Relaxed structures: BaAl2ZrO6

In BaAl2ZrO6 at 2.5 GPa, every Zr atom was replaced by Ti or Sn. Each began in the structure of BaAl2ZrO6, and the atoms and the lattice relaxed at 2.5 GPa within its symmetry.

BaAl2TiO6 (P21/c), at 2.5 GPa, relaxed in r2SCAN (VASP):
{"group": "P2_1/c", "cell": {"a": 5.305, "b": 5.108, "c": 10.183, "beta": 116.54}, "sites": [["Al", "4e", 0.1782, 0.5058, 0.7464], ["Ba", "2c", 0, 0, 0.5], ["O", "4e", 0.1505, 0.1858, 0.8143], ["O", "4e", 0.279, 0.5313, 0.6078], ["O", "4e", 0.3666, 0.6828, 0.9046], ["Ti", "2b", 0.5, 0, 0]]}

BaAl2TiO6 (P21/c), at 2.5 GPa, relaxed in PBEsol (VASP):
{"group": "P2_1/c", "cell": {"a": 5.285, "b": 5.101, "c": 10.168, "beta": 116.6}, "sites": [["Al", "4e", 0.1773, 0.5041, 0.7458], ["Ba", "2c", 0, 0, 0.5], ["O", "4e", 0.1533, 0.184, 0.8154], ["O", "4e", 0.2777, 0.5316, 0.6063], ["O", "4e", 0.3657, 0.6823, 0.9052], ["Ti", "2b", 0.5, 0, 0]]}

BaAl2SnO6 (P21/c), at 2.5 GPa, relaxed in r2SCAN (VASP):
{"group": "P2_1/c", "cell": {"a": 5.386, "b": 5.122, "c": 10.464, "beta": 115.45}, "sites": [["Al", "4e", 0.1758, 0.5085, 0.7465], ["Ba", "2c", 0, 0, 0.5], ["O", "4e", 0.1476, 0.1876, 0.8128], ["O", "4e", 0.2677, 0.5307, 0.6093], ["O", "4e", 0.3594, 0.6696, 0.9021], ["Sn", "2b", 0.5, 0, 0]]}

BaAl2SnO6 (P21/c), at 2.5 GPa, relaxed in PBEsol (VASP):
{"group": "P2_1/c", "cell": {"a": 5.38, "b": 5.108, "c": 10.485, "beta": 115.33}, "sites": [["Al", "4e", 0.175, 0.5079, 0.7461], ["Ba", "2c", 0, 0, 0.5], ["O", "4e", 0.1494, 0.1866, 0.8137], ["O", "4e", 0.2655, 0.5312, 0.608], ["O", "4e", 0.3567, 0.6681, 0.903], ["Sn", "2b", 0.5, 0, 0]]}
